Relaxed structures: Fe4Ni3

One point defect at a time was put into Fe4Ni3: Fe vacancy (site 1 of 5); Ni vacancy (site 2 of 3). The perfect cell has 28 atoms. Its lattice was held, and the atoms relaxed.

Fe4Ni3 (P-1), spin-polarized, relaxed in r2SCAN:
{"group": "P-1", "cell": {"a": 5.011, "b": 5.677, "c": 6.173, "alpha": 67.82, "beta": 89.08, "gamma": 77.44}, "sites": [["Fe", "1a", 0, 0, 0], ["Fe", "1d", 0.5, 0, 0], ["Fe", "2i", 0.0787, 0.7101, 0.4335], ["Fe", "2i", 0.2195, 0.1421, 0.2932], ["Fe", "2i", 0.3648, 0.5638, 0.148], ["Ni", "2i", 0.1402, 0.4305, 0.859], ["Ni", "2i", 0.2838, 0.8572, 0.7154], ["Ni", "2i", 0.4255, 0.2838, 0.5756]]}

Fe4Ni3 (P-1), spin-polarized, relaxed in PBEsol:
{"group": "P-1", "cell": {"a": 4.969, "b": 5.522, "c": 6.083, "alpha": 68.66, "beta": 89.07, "gamma": 77.3}, "sites": [["Fe", "1a", 0, 0, 0], ["Fe", "1d", 0.5, 0, 0], ["Fe", "2i", 0.0749, 0.7128, 0.4314], ["Fe", "2i", 0.2161, 0.142, 0.2881], ["Fe", "2i", 0.3607, 0.5685, 0.1446], ["Ni", "2i", 0.1414, 0.4312, 0.8571], ["Ni", "2i", 0.2863, 0.8578, 0.7135], ["Ni", "2i", 0.4254, 0.2859, 0.5726]]}

A neutral Fe vacancy (site 1 of 5) in Fe4Ni3 (P-1), 28-atom cell, spin-polarized, relaxed in r2SCAN:
{"group": "P-1", "cell": {"a": 6.623, "b": 6.706, "c": 8.013, "alpha": 83.39, "beta": 68.81, "gamma": 72.56}, "sites": [["Fe", "1h", 0.5, 0.5, 0.5], ["Fe", "2i", 0.0369, 0.1129, 0.678], ["Fe", "2i", 0.1061, 0.3205, 0.0326], ["Fe", "2i", 0.1732, 0.5329, 0.3902], ["Fe", "2i", 0.2485, 0.763, 0.7604], ["Fe", "2i", 0.3178, 0.9623, 0.1044], ["Fe", "2i", 0.39, 0.1749, 0.4597], ["Fe", "2i", 0.4672, 0.3968, 0.8251], ["Ni", "2i", 0.0659, 0.2115, 0.3511], ["Ni", "2i", 0.1459, 0.4317, 0.715], ["Ni", "2i", 0.212, 0.6432, 0.0719], ["Ni", "2i", 0.2849, 0.856, 0.43], ["Ni", "2i", 0.3588, 0.0781, 0.7844], ["Ni", "2i", 0.4274, 0.2823, 0.1408]]}

A neutral Fe vacancy (site 1 of 5) in Fe4Ni3 (P-1), 28-atom cell, spin-polarized, relaxed in PBEsol:
{"group": "P-1", "cell": {"a": 6.562, "b": 6.566, "c": 7.916, "alpha": 82.35, "beta": 68.27, "gamma": 72.81}, "sites": [["Fe", "1h", 0.5, 0.5, 0.5], ["Fe", "2i", 0.0362, 0.1104, 0.6813], ["Fe", "2i", 0.1048, 0.3194, 0.0327], ["Fe", "2i", 0.1762, 0.5348, 0.3919], ["Fe", "2i", 0.2485, 0.7571, 0.7566], ["Fe", "2i", 0.3177, 0.9628, 0.1047], ["Fe", "2i", 0.3912, 0.1778, 0.4624], ["Fe", "2i", 0.4649, 0.3953, 0.8216], ["Ni", "2i", 0.0678, 0.2133, 0.3548], ["Ni", "2i", 0.1422, 0.4298, 0.7156], ["Ni", "2i", 0.2146, 0.6424, 0.0711], ["Ni", "2i", 0.2835, 0.8584, 0.4293], ["Ni", "2i", 0.3588, 0.0742, 0.7856], ["Ni", "2i", 0.4278, 0.2827, 0.1413]]}

A neutral Ni vacancy (site 2 of 3) in Fe4Ni3 (P-1), 28-atom cell, spin-polarized, relaxed in r2SCAN:
27
Lattice="1.1497 3.2074 -5.6798 3.7811 -5.5382 -0.0186 -5.0907 -2.339 -5.7288" pbc="T T T"
Fe -2.657 -1.209 -10.569
Ni -1.39 -3.216 -9.805
Fe -0.093 -5.232 -8.971
Ni -1.381 0.293 -8.987
Fe -0.161 -1.737 -8.194
Ni -2.665 -1.746 -8.118
Fe -1.428 -3.794 -7.416
Fe -0.134 1.722 -7.353
Ni 1.138 -3.784 -7.337
Ni -0.114 -5.815 -6.55
Fe -1.395 -0.259 -6.541
Ni 1.142 -0.282 -6.489
Fe -2.57 -2.321 -5.719
Fe -0.059 -2.32 -5.709
Fe 2.453 -2.34 -5.698
Ni -1.34 -4.377 -4.965
Fe 1.215 -4.416 -4.878
Ni -0.049 1.138 -4.902
Fe -0.013 -6.398 -4.079
Ni -1.266 -0.883 -4.047
Fe 1.239 -0.89 -3.954
Ni 2.487 -2.935 -3.3
Fe 0.009 -2.943 -3.221
Fe -0.078 0.612 -2.468
Ni 1.215 -4.962 -2.433
Fe 2.449 -3.464 -0.87
Fe 0.051 -0.029 -0.056

A neutral Ni vacancy (site 2 of 3) in Fe4Ni3 (P-1), 28-atom cell, spin-polarized, relaxed in PBEsol:
27
Lattice="1.1352 3.1444 -5.6462 3.754 -5.3875 0.0094 -5.0481 -2.2424 -5.6707" pbc="T T T"
Fe -2.637 -1.11 -10.493
Ni -1.381 -3.081 -9.696
Fe -0.106 -5.06 -8.879
Ni -1.375 0.32 -8.898
Ni -2.636 -1.669 -8.067
Fe -0.138 -1.655 -8.095
Fe -1.386 -3.644 -7.302
Ni 1.137 -3.644 -7.272
Fe -0.14 1.725 -7.279
Ni -0.087 -5.624 -6.47
Fe -1.37 -0.24 -6.471
Ni 1.151 -0.213 -6.448
Fe -2.57 -2.252 -5.679
Fe -0.072 -2.222 -5.647
Fe 2.422 -2.241 -5.641
Ni -1.302 -4.236 -4.864
Fe 1.195 -4.238 -4.834
Ni -0.074 1.127 -4.843
Fe -0.025 -6.218 -4.043
Ni -1.302 -0.836 -4.025
Fe 1.206 -0.848 -3.962
Fe -0.001 -2.812 -3.189
Ni 2.462 -2.829 -3.228
Ni 1.21 -4.797 -2.407
Fe -0.054 0.573 -2.427
Fe 2.465 -3.373 -0.826
Fe 0.034 -0.048 -0.049
